Relaxed structures: BaSi6N8

The amount of C in BaSi6N8 was varied, by putting it in place of one N atom (site 1 of 3) in cells of 30 and 15 atoms. In each cell the atoms and the lattice relaxed.

C substituting for N (site 1 of 3) in BaSi6N8 (Imm2), 6.25% C, spin-polarized, relaxed in PBEsol (VASP):
30
Lattice="-3.9492 -4.7306 -2.4241 3.952 -4.7307 -2.4284 -3.9544 -4.7312 7.282" pbc="T T T"
N -1.458 -7.66 -3.835
N 1.411 -7.54 -3.845
Si 0.007 -8.284 -3.109
Si -2.361 -6.326 -3.135
Si 2.342 -6.243 -3.133
N 0.01 -7.751 -1.438
N -2.522 -6.665 -1.419
N -2.256 -9.459 -1.01
Si -1.58 -10.967 -0.709
Si -1.579 -7.952 -0.703
Si -3.936 -5.945 -0.683
Ba 0.017 -4.76 -0.73
N -1.411 -7.56 1.001
N 1.432 -7.534 0.992
N -3.939 -6.454 0.993
N -1.427 -1.892 1.003
Ba -3.908 -9.433 1.541
N -1.674 -4.73 1.452
Si -2.345 -6.252 1.724
Si -2.348 -3.21 1.721
Si 0.026 -8.248 1.754
N -0.016 -7.703 3.419
N -2.54 -6.647 3.423
N -5.396 -6.542 3.445
C -5.709 -9.462 3.677
N -2.281 -9.465 3.835
Si -1.614 -7.953 4.143
Si -6.313 -7.867 4.15
Si -3.934 -5.907 4.185
N -3.971 -6.476 5.845

C substituting for N (site 1 of 3) in BaSi6N8 (Imm2), 12.5% C, spin-polarized, relaxed in PBEsol (VASP):
15
Lattice="0.0078 0 -4.8644 -3.9321 -4.7868 2.4386 -3.9242 4.7868 -2.4258" pbc="T T T"
N -2.512 2.808 -6.283
N -5.355 2.958 -6.265
Si -1.582 1.513 -5.564
Si -6.252 1.616 -5.554
Si -3.886 3.59 -5.529
N -3.926 3.037 -3.864
Ba -3.871 0 -3.274
N -5.363 -2.958 -1.4
N -2.519 -2.808 -1.419
C -5.655 0 -1.121
N -2.256 0 -1.02
Si -3.893 -3.59 -0.665
Si -6.26 -1.616 -0.689
Si -1.589 -1.513 -0.699
N -3.934 -3.037 1.001
